Relaxed structures: CaSnO3

In CaSnO3, a fraction x of the Ca atoms was replaced by Mg. Every composition used one cell of 10 atoms with 2 of these sites, and the atoms and the lattice relaxed.

CaSnO3 (Imma), relaxed in r2SCAN:
{"group": "Imma", "cell": {"a": 5.64, "b": 7.916, "c": 5.608}, "sites": [["Ca", "4e", 0, 0.25, 0.5218], ["O", "4e", 0, 0.25, 0.1093], ["O", "8g", 0.25, 0.0617, 0.75], ["Sn", "4a", 0, 0, 0]]}

CaMgSn2O6 (Imm2), relaxed in PBEsol:
{"group": "Imm2", "cell": {"a": 5.652, "b": 7.835, "c": 5.405}, "sites": [["Ca", "2a", 0, 0, 0.4724], ["Mg", "2b", 0, 0.5, 0.5465], ["O", "2a", 0, 0, 0.8798], ["O", "2b", 0, 0.5, 0.1592], ["O", "8e", 0.2346, 0.3267, 0.7344], ["Sn", "4d", 0, 0.25, 0.0022]]}

MgSnO3 (Imma), relaxed in r2SCAN:
{"group": "Imma", "cell": {"a": 5.582, "b": 7.813, "c": 5.203}, "sites": [["Mg", "4e", 0, 0.25, 0.4497], ["O", "4e", 0, 0.25, 0.8344], ["O", "8g", 0.25, 0.0871, 0.25], ["Sn", "4a", 0, 0, 0]]}

MgSnO3 (Imma), relaxed in PBEsol:
{"group": "Imma", "cell": {"a": 5.584, "b": 7.831, "c": 5.223}, "sites": [["Mg", "4e", 0, 0.25, 0.4508], ["O", "4e", 0, 0.25, 0.835], ["O", "8g", 0.25, 0.0879, 0.25], ["Sn", "4a", 0, 0, 0]]}
